Ca2Al3 (Immm)

The starting structure is a calculated one from the Alexandria database (agm002248505).

r2SCAN: meta-GGA DFT (our DFT code), gave the structure
HSE06: hybrid DFT (our DFT code), relaxed for itself

Computing times, on virtual CPUs of a shared AMD EPYC server
Method | k-points | One run
r2SCAN (our DFT code) | 10×10×10 | 44 s on 1 CPU
rSCAN (VASP) | 10×10×10 | not given
HSE06 (our DFT code) | 8×8×8 | 37 s on 4 CPUs
One run is the wall time to compute the 5-atom cell from scratch, at fixed geometry with those k-points, plus any analysis of its bands, orbitals and charges, which differs between methods.

The plasma energy is the unscreened one, from the bands' slopes on the Fermi surface, which was sampled on a fine grid of its own, and not on the k-mesh. It is not the plasmon's energy, which is shifted by transitions between bands. Among metals that have been measured, Drude fits to optical data mostly come within 10% of such values for simple and noble metals. They are up to about 40% lower for transition metals and their compounds, and lower still for strongly correlated ones. The mean over directions is a root mean square. The resistivity is only the part that phonons cause in a perfect, ordered crystal, by the Boltzmann equation with harmonic phonons and no thermal expansion. In tests, half of 74 compounds measured 1.1 to 2 times r2SCAN's value, or 1.2 to 2.1 times PBEsol's, in part from their defects. A quarter measured more, carbides often several times as much, and a few about a third less than was computed. The mean over directions is the inverse of the mean conductivity, and is near a polycrystal's value. HSE06 tends to make a metal's bands too wide and its moments too large, so a GGA is often nearer to measurement.

The crystal is orthorhombic (Immm). Its primitive cell in POSCAR format:
Ca2Al3
1.0
-2.1909 2.8713 4.8699
2.1909 -2.8713 4.8699
2.1909 2.8713 -4.8699
Al Ca
3 2
Direct
0 0.5 0.5
0.265 0 0.265
0.735 0 0.735
0.2957 0.2957 0
0.7043 0.7043 0

At 0 K, r2SCAN finds no imaginary vibration in a supercell of 320 atoms.

Formation energy (eV/atom): r2SCAN gives −0.264, HSE06 gives −0.234
Volume per atom (Å³): r2SCAN gives 24.51, HSE06 gives 24.69
Resistivity from phonons at 300 K (mean over directions), in μΩ cm: r2SCAN gives 19.5
Drude plasma energy (mean over directions), in eV: r2SCAN gives 4.91

It has no band gap in r2SCAN. It has none in HSE06 either.